Relaxed structures: InGaAsSb

In InGaAsSb, one Ga atom in 8 was replaced by Si, Zn or Pb. All runs used one cell of 32 atoms, in which the atoms and the lattice relaxed.

InGaAsSb (Pmm2), relaxed in r2SCAN+rVV10:
{"group": "Pmm2", "cell": {"a": 4.276, "b": 4.317, "c": 6.133}, "sites": [["As", "1a", 0, 0, 0.4828], ["Ga", "1c", 0.5, 0, 0.2656], ["In", "1b", 0, 0.5, 0.7315], ["Sb", "1d", 0.5, 0.5, 0.0201]]}

Si substituting for Ga in InGaAsSb (Pmm2), 1 in 8, relaxed in r2SCAN:
{"group": "Fmm2", "cell": {"a": 17.241, "b": 17.407, "c": 12.265}, "sites": [["As", "8c", 0, 0.1223, 0.8875], ["As", "8c", 0, 0.1251, 0.3855], ["As", "16e", 0.2493, 0.1249, 0.3837], ["Ga", "4a", 0, 0, 0.4905], ["Ga", "8b", 0.25, 0.25, 0.4916], ["Ga", "8c", 0, 0.2496, 0.4926], ["Ga", "8d", 0.2495, 0, 0.9886], ["In", "16e", 0.1235, 0.1258, 0.2581], ["In", "16e", 0.1256, 0.1237, 0.7589], ["Sb", "8d", 0.1226, 0, 0.1137], ["Sb", "8d", 0.1259, 0, 0.6152], ["Sb", "16e", 0.1249, 0.2493, 0.617], ["Si", "4a", 0, 0, 0.9893]]}

Si substituting for Ga in InGaAsSb (Pmm2), 1 in 8, relaxed in PBE:
{"group": "Fmm2", "cell": {"a": 17.458, "b": 17.613, "c": 12.427}, "sites": [["As", "8c", 0, 0.1214, 0.8874], ["As", "8c", 0, 0.1256, 0.3856], ["As", "16e", 0.2492, 0.1249, 0.3832], ["Ga", "4a", 0, 0, 0.4905], ["Ga", "8b", 0.25, 0.25, 0.4916], ["Ga", "8c", 0, 0.2497, 0.9934], ["Ga", "8d", 0.2493, 0, 0.9882], ["In", "16e", 0.1233, 0.1258, 0.258], ["In", "16e", 0.1257, 0.1233, 0.7588], ["Sb", "8d", 0.1223, 0, 0.1136], ["Sb", "8d", 0.1261, 0, 0.6149], ["Sb", "16e", 0.125, 0.2492, 0.6175], ["Si", "4a", 0, 0, 0.9901]]}

Si substituting for Ga in InGaAsSb (Pmm2), 1 in 8, relaxed in r2SCAN+rVV10:
{"group": "Fmm2", "cell": {"a": 17.16, "b": 17.334, "c": 12.203}, "sites": [["As", "8c", 0, 0.1226, 0.8876], ["As", "8c", 0, 0.125, 0.3856], ["As", "16e", 0.2493, 0.1249, 0.3838], ["Ga", "4a", 0, 0, 0.4904], ["Ga", "8b", 0.25, 0.25, 0.4916], ["Ga", "8c", 0, 0.2495, 0.4922], ["Ga", "8d", 0.2495, 0, 0.9886], ["In", "16e", 0.1236, 0.1257, 0.2581], ["In", "16e", 0.1255, 0.1237, 0.759], ["Sb", "8d", 0.1226, 0, 0.1137], ["Sb", "8d", 0.1259, 0, 0.6152], ["Sb", "16e", 0.1248, 0.2493, 0.6169], ["Si", "4a", 0, 0, 0.989]]}

Zn substituting for Ga in InGaAsSb (Pmm2), 1 in 8, relaxed in r2SCAN:
{"group": "Fmm2", "cell": {"a": 17.148, "b": 17.309, "c": 12.315}, "sites": [["As", "8d", 0.1242, 0, 0.8674], ["As", "8d", 0.1259, 0, 0.365], ["As", "16e", 0.1248, 0.2497, 0.3659], ["Ga", "4a", 0, 0, 0.758], ["Ga", "8b", 0.25, 0.25, 0.2579], ["Ga", "8c", 0, 0.2495, 0.2549], ["Ga", "8d", 0.2496, 0, 0.7601], ["In", "16e", 0.1234, 0.1258, 0.9914], ["In", "16e", 0.1261, 0.1238, 0.4895], ["Sb", "8c", 0, 0.1228, 0.1371], ["Sb", "8c", 0, 0.1244, 0.6335], ["Sb", "16e", 0.2495, 0.1248, 0.1354], ["Zn", "4a", 0, 0, 0.2617]]}

Zn substituting for Ga in InGaAsSb (Pmm2), 1 in 8, relaxed in PBE:
{"group": "Fmm2", "cell": {"a": 17.388, "b": 17.539, "c": 12.459}, "sites": [["As", "8d", 0.1242, 0, 0.8677], ["As", "8d", 0.1256, 0, 0.3649], ["As", "16e", 0.1248, 0.2496, 0.3661], ["Ga", "4a", 0, 0, 0.7579], ["Ga", "8b", 0.25, 0.25, 0.2579], ["Ga", "8c", 0, 0.2494, 0.2547], ["Ga", "8d", 0.2496, 0, 0.7601], ["In", "16e", 0.1233, 0.1259, 0.9915], ["In", "16e", 0.1261, 0.1237, 0.4897], ["Sb", "8c", 0, 0.1226, 0.137], ["Sb", "8c", 0, 0.1244, 0.6331], ["Sb", "16e", 0.2495, 0.1248, 0.1351], ["Zn", "4a", 0, 0, 0.2617]]}

Zn substituting for Ga in InGaAsSb (Pmm2), 1 in 8, relaxed in r2SCAN+rVV10:
{"group": "Fmm2", "cell": {"a": 17.062, "b": 17.23, "c": 12.262}, "sites": [["As", "8d", 0.1242, 0, 0.8673], ["As", "8d", 0.1259, 0, 0.3649], ["As", "16e", 0.1247, 0.2497, 0.3658], ["Ga", "4a", 0, 0, 0.758], ["Ga", "8b", 0.25, 0.25, 0.258], ["Ga", "8c", 0, 0.2495, 0.2549], ["Ga", "8d", 0.2496, 0, 0.7601], ["In", "16e", 0.1233, 0.1258, 0.9913], ["In", "16e", 0.1261, 0.1238, 0.4895], ["Sb", "8c", 0, 0.1226, 0.1373], ["Sb", "8c", 0, 0.1244, 0.6335], ["Sb", "16e", 0.2495, 0.1248, 0.1354], ["Zn", "4a", 0, 0, 0.2621]]}

Pb substituting for Ga in InGaAsSb (Pmm2), 1 in 8, relaxed in r2SCAN:
{"group": "Fmm2", "cell": {"a": 17.398, "b": 17.524, "c": 12.35}, "sites": [["As", "8c", 0, 0.1214, 0.3838], ["As", "8c", 0, 0.1412, 0.8739], ["As", "16e", 0.2499, 0.1254, 0.3859], ["Ga", "4a", 0, 0, 0.4925], ["Ga", "8b", 0.25, 0.25, 0.4917], ["Ga", "8c", 0, 0.2429, 0.4912], ["Ga", "8d", 0.2464, 0, 0.4923], ["In", "16e", 0.1255, 0.1271, 0.2608], ["In", "16e", 0.1275, 0.1275, 0.7564], ["Pb", "4a", 0, 0, 0.9851], ["Sb", "8d", 0.123, 0, 0.6187], ["Sb", "8d", 0.1346, 0, 0.1257], ["Sb", "16e", 0.1253, 0.2492, 0.1139]]}

Pb substituting for Ga in InGaAsSb (Pmm2), 1 in 8, relaxed in PBE:
{"group": "Fmm2", "cell": {"a": 17.633, "b": 17.722, "c": 12.521}, "sites": [["As", "8c", 0, 0.122, 0.3836], ["As", "8c", 0, 0.1387, 0.8739], ["As", "16e", 0.2499, 0.1256, 0.8854], ["Ga", "4a", 0, 0, 0.4926], ["Ga", "8b", 0.25, 0.25, 0.4921], ["Ga", "8c", 0, 0.2443, 0.491], ["Ga", "8d", 0.2463, 0, 0.4911], ["In", "16e", 0.1256, 0.1273, 0.261], ["In", "16e", 0.1275, 0.1272, 0.7559], ["Pb", "4a", 0, 0, 0.9896], ["Sb", "8d", 0.1233, 0, 0.6181], ["Sb", "8d", 0.1358, 0, 0.1265], ["Sb", "16e", 0.1251, 0.2491, 0.1141]]}

Pb substituting for Ga in InGaAsSb (Pmm2), 1 in 8, relaxed in r2SCAN+rVV10:
{"group": "Fmm2", "cell": {"a": 17.307, "b": 17.456, "c": 12.281}, "sites": [["As", "8c", 0, 0.1212, 0.3838], ["As", "8c", 0, 0.1419, 0.8744], ["As", "16e", 0.2497, 0.1252, 0.3861], ["Ga", "4a", 0, 0, 0.4923], ["Ga", "8b", 0.25, 0.25, 0.4913], ["Ga", "8c", 0, 0.2424, 0.4915], ["Ga", "8d", 0.2464, 0, 0.4924], ["In", "16e", 0.1254, 0.1271, 0.2605], ["In", "16e", 0.1276, 0.1274, 0.7568], ["Pb", "4a", 0, 0, 0.9833], ["Sb", "8d", 0.1229, 0, 0.619], ["Sb", "8d", 0.1342, 0, 0.1252], ["Sb", "16e", 0.1254, 0.2493, 0.1139]]}
